Relaxed structures: MgZn3S4

In MgZn3S4, every S atom was replaced by Se or Te. Each began in the structure of MgZn3S4, and the atoms and the lattice relaxed within its symmetry.

MgZn3S4 (P3m1), relaxed in LDA+U (Quantum ESPRESSO):
{"group": "P3m1", "cell": {"a": 3.795, "c": 12.476}, "sites": [["Mg", "1a", 0, 0, 0.7508], ["S", "1a", 0, 0, 0.9452], ["S", "1b", "1/3", "2/3", 0.19], ["S", "1b", "1/3", "2/3", 0.6788], ["S", "1c", "2/3", "1/3", 0.4348], ["Zn", "1b", "1/3", "2/3", 0.0058], ["Zn", "1b", "1/3", "2/3", 0.4946], ["Zn", "1c", "2/3", "1/3", 0.25]]}

MgZn3S4 (P3m1), relaxed in r2SCAN+D4 (VASP):
{"group": "P3m1", "cell": {"a": 3.839, "c": 12.59}, "sites": [["Mg", "1a", 0, 0, 0.7504], ["S", "1a", 0, 0, 0.9445], ["S", "1b", "1/3", "2/3", 0.1899], ["S", "1b", "1/3", "2/3", 0.68], ["S", "1c", "2/3", "1/3", 0.4351], ["Zn", "1b", "1/3", "2/3", 0.0052], ["Zn", "1b", "1/3", "2/3", 0.495], ["Zn", "1c", "2/3", "1/3", 0.2499]]}

MgZn3S4 (P3m1), relaxed in vdW-DF-cx (SIESTA):
{"group": "P3m1", "cell": {"a": 3.889, "c": 12.75}, "sites": [["Mg", "1a", 0, 0, 0.7504], ["S", "1a", 0, 0, 0.9447], ["S", "1b", "1/3", "2/3", 0.1903], ["S", "1b", "1/3", "2/3", 0.6794], ["S", "1c", "2/3", "1/3", 0.4349], ["Zn", "1b", "1/3", "2/3", 0.0059], ["Zn", "1b", "1/3", "2/3", 0.4943], ["Zn", "1c", "2/3", "1/3", 0.25]]}

MgZn3Se4 (P3m1), relaxed in LDA+U (Quantum ESPRESSO):
{"group": "P3m1", "cell": {"a": 3.985, "c": 13.121}, "sites": [["Mg", "1a", 0, 0, 0.751], ["Se", "1a", 0, 0, 0.9454], ["Se", "1b", "1/3", "2/3", 0.19], ["Se", "1b", "1/3", "2/3", 0.6784], ["Se", "1c", "2/3", "1/3", 0.4347], ["Zn", "1b", "1/3", "2/3", 0.006], ["Zn", "1b", "1/3", "2/3", 0.4946], ["Zn", "1c", "2/3", "1/3", 0.25]]}

MgZn3Se4 (P3m1), relaxed in r2SCAN+D4 (VASP):
{"group": "P3m1", "cell": {"a": 4.036, "c": 13.245}, "sites": [["Mg", "1a", 0, 0, 0.7506], ["Se", "1a", 0, 0, 0.9446], ["Se", "1b", "1/3", "2/3", 0.1899], ["Se", "1b", "1/3", "2/3", 0.6799], ["Se", "1c", "2/3", "1/3", 0.4351], ["Zn", "1b", "1/3", "2/3", 0.0053], ["Zn", "1b", "1/3", "2/3", 0.4949], ["Zn", "1c", "2/3", "1/3", 0.2497]]}

MgZn3Se4 (P3m1), relaxed in vdW-DF-cx (SIESTA):
{"group": "P3m1", "cell": {"a": 4.095, "c": 13.432}, "sites": [["Mg", "1a", 0, 0, 0.7503], ["Se", "1a", 0, 0, 0.9443], ["Se", "1b", "1/3", "2/3", 0.1902], ["Se", "1b", "1/3", "2/3", 0.6797], ["Se", "1c", "2/3", "1/3", 0.4351], ["Zn", "1b", "1/3", "2/3", 0.0059], ["Zn", "1b", "1/3", "2/3", 0.4945], ["Zn", "1c", "2/3", "1/3", 0.25]]}

MgZn3Te4 (P3m1), relaxed in PBEsol (VASP):
{"group": "P3m1", "cell": {"a": 4.34, "c": 14.339}, "sites": [["Mg", "1a", 0, 0, 0.7519], ["Te", "1a", 0, 0, 0.9469], ["Te", "1b", "1/3", "2/3", 0.1903], ["Te", "1b", "1/3", "2/3", 0.6765], ["Te", "1c", "2/3", "1/3", 0.434], ["Zn", "1b", "1/3", "2/3", 0.0072], ["Zn", "1b", "1/3", "2/3", 0.4933], ["Zn", "1c", "2/3", "1/3", 0.2499]]}

MgZn3Te4 (P3m1), relaxed in r2SCAN+D4 (VASP):
{"group": "P3m1", "cell": {"a": 4.354, "c": 14.358}, "sites": [["Mg", "1a", 0, 0, 0.7515], ["Te", "1a", 0, 0, 0.946], ["Te", "1b", "1/3", "2/3", 0.1901], ["Te", "1b", "1/3", "2/3", 0.6778], ["Te", "1c", "2/3", "1/3", 0.4342], ["Zn", "1b", "1/3", "2/3", 0.0069], ["Zn", "1b", "1/3", "2/3", 0.4939], ["Zn", "1c", "2/3", "1/3", 0.2497]]}

MgZn3Te4 (P3m1), relaxed in vdW-DF-cx (SIESTA):
{"group": "P3m1", "cell": {"a": 4.417, "c": 14.531}, "sites": [["Mg", "1a", 0, 0, 0.7514], ["Te", "1a", 0, 0, 0.9456], ["Te", "1b", "1/3", "2/3", 0.1901], ["Te", "1b", "1/3", "2/3", 0.6784], ["Te", "1c", "2/3", "1/3", 0.4345], ["Zn", "1b", "1/3", "2/3", 0.0062], ["Zn", "1b", "1/3", "2/3", 0.4942], ["Zn", "1c", "2/3", "1/3", 0.2497]]}

MgZn3Se4 (P3m1), held on the lattice of MgZn3S4, relaxed in r2SCAN+D4 (VASP):
{"group": "P3m1", "cell": {"a": 3.839, "c": 12.59}, "sites": [["Mg", "1a", 0, 0, 0.7518], ["Se", "1a", 0, 0, 0.9442], ["Se", "1b", "1/3", "2/3", 0.1897], ["Se", "1b", "1/3", "2/3", 0.68], ["Se", "1c", "2/3", "1/3", 0.4352], ["Zn", "1b", "1/3", "2/3", 0.0047], ["Zn", "1b", "1/3", "2/3", 0.4949], ["Zn", "1c", "2/3", "1/3", 0.2495]]}

MgZn3Se4 (P3m1), held on the lattice of MgZn3S4, relaxed in vdW-DF-cx (SIESTA):
{"group": "P3m1", "cell": {"a": 3.889, "c": 12.751}, "sites": [["Mg", "1a", 0, 0, 0.7517], ["Se", "1a", 0, 0, 0.944], ["Se", "1b", "1/3", "2/3", 0.1898], ["Se", "1b", "1/3", "2/3", 0.6801], ["Se", "1c", "2/3", "1/3", 0.4352], ["Zn", "1b", "1/3", "2/3", 0.0048], ["Zn", "1b", "1/3", "2/3", 0.4947], ["Zn", "1c", "2/3", "1/3", 0.2496]]}
